Relaxed structures: InAl3O6

In InAl3O6, one Al atom in 12 (site 2 of 3) was replaced by Ga, Ge or Hg. All runs used one cell of 40 atoms, in which the atoms and the lattice relaxed.

Ga substituting for Al (site 2 of 3) in InAl3O6 (R3), 1 in 12, relaxed in PBE:
{"group": "R3", "cell": {"a": 10.04, "c": 13.471}, "sites": [["Al", "3a", 0, 0, 0.1526], ["Al", "3a", 0, 0, 0.6448], ["Al", "9b", 0.0002, 0.5002, 0.8508], ["Al", "9b", 0.002, 0.5008, 0.1526], ["Al", "9b", 0.1674, 0.8318, 0.9786], ["Ga", "3a", 0, 0, 0.8561], ["In", "3a", 0, 0, 0.3671], ["In", "9b", 0.001, 0.5001, 0.3677], ["O", "9b", 0.01, 0.1705, 0.5766], ["O", "9b", 0.0103, 0.6708, 0.5766], ["O", "9b", 0.0353, 0.8569, 0.0839], ["O", "9b", 0.0365, 0.3572, 0.0846], ["O", "9b", 0.1435, 0.6792, 0.0842], ["O", "9b", 0.1547, 0.4827, 0.5783], ["O", "9b", 0.1585, 0.1317, 0.7486], ["O", "9b", 0.1609, 0.0047, 0.2439]]}

Ge substituting for Al (site 2 of 3) in InAl3O6 (R3), 1 in 12, relaxed in PBE:
{"group": "R3", "cell": {"a": 10.087, "c": 13.487}, "sites": [["Al", "3a", 0, 0, 0.1521], ["Al", "3a", 0, 0, 0.642], ["Al", "9b", 0.0009, 0.5008, 0.8507], ["Al", "9b", 0.0051, 0.5018, 0.1532], ["Al", "9b", 0.1683, 0.8305, 0.9788], ["Ge", "3a", 0, 0, 0.8555], ["In", "3a", 0, 0, 0.3671], ["In", "9b", 0.0009, 0.4992, 0.3686], ["O", "9b", 0.0085, 0.1682, 0.5764], ["O", "9b", 0.0105, 0.6708, 0.5765], ["O", "9b", 0.0355, 0.8569, 0.0833], ["O", "9b", 0.0379, 0.3582, 0.0849], ["O", "9b", 0.1434, 0.6789, 0.084], ["O", "9b", 0.1462, 0.4735, 0.5784], ["O", "9b", 0.1587, 0.1313, 0.7495], ["O", "9b", 0.1595, 0.004, 0.2437]]}

Hg substituting for Al (site 2 of 3) in InAl3O6 (R3), 1 in 12, spin-polarized, relaxed in PBE:
{"group": "R3", "cell": {"a": 10.141, "c": 13.494}, "sites": [["Al", "3a", 0, 0, 0.1518], ["Al", "3a", 0, 0, 0.645], ["Al", "9b", 0.0003, 0.5008, 0.851], ["Al", "9b", 0.007, 0.5023, 0.1525], ["Al", "9b", 0.1707, 0.3415, 0.9794], ["Hg", "3a", 0, 0, 0.8744], ["In", "3a", 0, 0, 0.3676], ["In", "9b", 0.0032, 0.5, 0.3698], ["O", "9b", 0.0081, 0.1656, 0.5751], ["O", "9b", 0.0108, 0.6689, 0.5749], ["O", "9b", 0.0344, 0.8565, 0.0818], ["O", "9b", 0.039, 0.358, 0.0855], ["O", "9b", 0.1309, 0.456, 0.5807], ["O", "9b", 0.1448, 0.6799, 0.0835], ["O", "9b", 0.1566, 0.0017, 0.2437], ["O", "9b", 0.1676, 0.1338, 0.7425]]}
